Relaxed structures: Cu3Si2

Films of Cu3Si2 were cut with (0001) or (10-11) faces. Each has the bulk's composition, and bare surfaces. The in-plane lattice was held at the bulk's, and all atoms relaxed.

The (0001) surface of Cu3Si2 (R-3m), 9.8 Å film, relaxed in r2SCAN:
5
Lattice="2.6819 0 0 -1.3409 2.3226 0 0 0 20.7432" pbc="T T F"
Cu 0 0 6.466
Si 0 1.548 8.364
Cu 1.341 0.774 10.372
Si 0 0 12.379
Cu 0 1.548 14.277

The (0001) surface of Cu3Si2 (R-3m), 9.8 Å film, relaxed in PBEsol:
5
Lattice="2.681 0 0 -1.3405 2.3218 0 0 0 20.7432" pbc="T T F"
Cu 0 0 6.474
Si 0 1.548 8.369
Cu 1.34 0.774 10.372
Si 0 0 12.375
Cu 0 1.548 14.269

The (0001) surface of Cu3Si2 (R-3m), 9.8 Å film, relaxed in r2SCAN+D4:
5
Lattice="2.6667 0 0 -1.3333 2.3094 0 0 0 20.7432" pbc="T T F"
Cu 0 0 6.465
Si 0 1.54 8.368
Cu 1.333 0.77 10.372
Si 0 0 12.376
Cu 0 1.54 14.279

The (10-11) surface of Cu3Si2 (R-3m), 9.3 Å film, relaxed in r2SCAN+D4:
20
Lattice="9.8896 0.008 0 -0.3617 2.642 0 0 0 21.7975" pbc="T T F"
Si 7.461 2.367 6.547
Cu 3.837 0.525 7.24
Cu 9.517 1.303 7.454
Cu 5.554 2.106 7.983
Si 1.698 0.232 8.136
Si 7.513 1.028 8.86
Cu 3.333 1.802 9.309
Cu 9.185 2.603 9.755
Cu 5.485 0.751 10.25
Si 1.323 1.527 10.582
Si 7.114 2.32 11.215
Cu 3.314 0.454 11.548
Cu 9.142 1.251 12.042
Cu 5.104 2.044 12.489
Si 1.286 0.176 12.937
Si 7.101 0.972 13.661
Cu 2.884 1.74 13.814
Cu 8.81 2.552 14.343
Cu 4.962 0.679 14.557
Si 0.976 1.479 15.251
